Relaxed structures: In2Ga6Se5S3

Hydrostatic pressure was applied to In2Ga6Se5S3. The atoms and the lattice relaxed at each pressure.

In2Ga6Se5S3 (P3m1), relaxed in PBE+D3(BJ) (GPAW):
{"group": "P3m1", "cell": {"a": 3.774, "c": 31.895}, "sites": [["Ga", "1a", 0, 0, 0.7958], ["Ga", "1b", "1/3", "2/3", 0.0427], ["Ga", "1b", "1/3", "2/3", 0.458], ["Ga", "1b", "1/3", "2/3", 0.5349], ["Ga", "1c", "2/3", "1/3", 0.2148], ["Ga", "1c", "2/3", "1/3", 0.2916], ["In", "1a", 0, 0, 0.7138], ["In", "1b", "1/3", "2/3", 0.9606], ["S", "1a", 0, 0, 0.9217], ["S", "1b", "1/3", "2/3", 0.8277], ["S", "1c", "2/3", "1/3", 0.426], ["Se", "1a", 0, 0, 0.08], ["Se", "1b", "1/3", "2/3", 0.1775], ["Se", "1b", "1/3", "2/3", 0.3287], ["Se", "1b", "1/3", "2/3", 0.6691], ["Se", "1c", "2/3", "1/3", 0.5721]]}

In2Ga6Se5S3 (P3m1), at 0.5 GPa, relaxed in PBE+D3(BJ) (GPAW):
{"group": "P3m1", "cell": {"a": 3.762, "c": 31.578}, "sites": [["Ga", "1a", 0, 0, 0.7961], ["Ga", "1b", "1/3", "2/3", 0.043], ["Ga", "1b", "1/3", "2/3", 0.4577], ["Ga", "1b", "1/3", "2/3", 0.5353], ["Ga", "1c", "2/3", "1/3", 0.2145], ["Ga", "1c", "2/3", "1/3", 0.2919], ["In", "1a", 0, 0, 0.7135], ["In", "1b", "1/3", "2/3", 0.9603], ["S", "1a", 0, 0, 0.9208], ["S", "1b", "1/3", "2/3", 0.8284], ["S", "1c", "2/3", "1/3", 0.4254], ["Se", "1a", 0, 0, 0.0808], ["Se", "1b", "1/3", "2/3", 0.1768], ["Se", "1b", "1/3", "2/3", 0.3295], ["Se", "1b", "1/3", "2/3", 0.6682], ["Se", "1c", "2/3", "1/3", 0.5728]]}

In2Ga6Se5S3 (P3m1), at 1 GPa, relaxed in PBE+D3(BJ) (GPAW):
{"group": "P3m1", "cell": {"a": 3.751, "c": 31.324}, "sites": [["Ga", "1a", 0, 0, 0.7964], ["Ga", "1b", "1/3", "2/3", 0.0433], ["Ga", "1b", "1/3", "2/3", 0.4574], ["Ga", "1b", "1/3", "2/3", 0.5354], ["Ga", "1c", "2/3", "1/3", 0.2143], ["Ga", "1c", "2/3", "1/3", 0.2922], ["In", "1a", 0, 0, 0.7133], ["In", "1b", "1/3", "2/3", 0.9601], ["S", "1a", 0, 0, 0.9203], ["S", "1b", "1/3", "2/3", 0.829], ["S", "1c", "2/3", "1/3", 0.4247], ["Se", "1a", 0, 0, 0.0814], ["Se", "1b", "1/3", "2/3", 0.1762], ["Se", "1b", "1/3", "2/3", 0.33], ["Se", "1b", "1/3", "2/3", 0.6676], ["Se", "1c", "2/3", "1/3", 0.5734]]}

In2Ga6Se5S3 (P3m1), at 1.5 GPa, relaxed in PBE+D3(BJ) (GPAW):
{"group": "P3m1", "cell": {"a": 3.74, "c": 31.113}, "sites": [["Ga", "1a", 0, 0, 0.7966], ["Ga", "1b", "1/3", "2/3", 0.0435], ["Ga", "1b", "1/3", "2/3", 0.4572], ["Ga", "1b", "1/3", "2/3", 0.5356], ["Ga", "1c", "2/3", "1/3", 0.2141], ["Ga", "1c", "2/3", "1/3", 0.2923], ["In", "1a", 0, 0, 0.7132], ["In", "1b", "1/3", "2/3", 0.96], ["S", "1a", 0, 0, 0.9198], ["S", "1b", "1/3", "2/3", 0.8295], ["S", "1c", "2/3", "1/3", 0.4242], ["Se", "1a", 0, 0, 0.0819], ["Se", "1b", "1/3", "2/3", 0.1757], ["Se", "1b", "1/3", "2/3", 0.3305], ["Se", "1b", "1/3", "2/3", 0.667], ["Se", "1c", "2/3", "1/3", 0.5739]]}
